NaSb3Br10 (P63)

NaSb3Br10 was modelled from NaSb3F10 (P63) by replacing F by Br.

How was it computed?
The geometry is from PBE (our DFT code, 420 eV cutoff) under symmetry constraints. Single-point runs followed with the hybrid HSE06@PBE (GPAW). Values from the machine-learned potential SevenNet-0 follow a separate relaxation.

Computing times, on virtual CPUs of a shared Intel Xeon (Granite Rapids) server
Method | k-points | One run
PBE (our DFT code) | 2×2×2 | 2 min on 2 CPUs
r2SCAN (our DFT code) | 2×2×2 | 71 s on 2 CPUs
HSE06@PBE (GPAW) | 1×1×1 | not given
SevenNet-0 | n/a | under 1 s on 1 CPU
One run is the wall time to compute the 28-atom cell from scratch, at fixed geometry with those k-points, plus any analysis of its bands, orbitals and charges, which differs between methods.

An atom moved by 1.7 Å as the cell relaxed, so its bonds may not be those that it was built with. A machine-learned potential finds that this structure, once disturbed, distorts and gains at least 15 meV per atom. The formation energy's elemental references include the Br2 molecule. In PBE, the conduction edge lies off the points of symmetry and was only roughly located, which at times puts the electron mass 10% or more off.

Where are the atoms?
{"space_group": "P63 (No. 173)", "abc_angstrom": [11.716, 11.716, 12.226], "angles": [90, 90, 120], "sites": [["Br", "2b", 0.6667, 0.3333, 0.2846], ["Br", "6c", 0.0535, 0.532, 0.2905], ["Br", "6c", 0.2568, 0.3856, 0.0071], ["Br", "6c", 0.1072, 0.24, 0.3054], ["Na", "2b", 0.3333, 0.6667, 0.0196], ["Sb", "6c", 0.3702, 0.088, 0.298]]}

What does the calculation predict?
Property | Method and value
Band gap (eV) | PBE gives 3.12, HSE06@PBE gives 4.12
Formation energy (eV/atom) | PBE gives −0.818, SevenNet-0 gives −0.861
Volume per atom (Å³) | PBE gives 51.90, SevenNet-0 gives 49.85
Harmonic-mean electron mass (m_e) | PBE gives 5.748

In PBE the gap is nearly direct; the valence edge is mainly Br p; the conduction edge is mainly Sb p and Br p. In VASP, PBE gives a harmonic-mean electron mass of 6.438 m_e. r2SCAN in our DFT code disagrees on the volume per atom, giving 42.13 Å³.

What is known of its stability?
At 0 K, PBE finds a vibration that is very soft or unstable.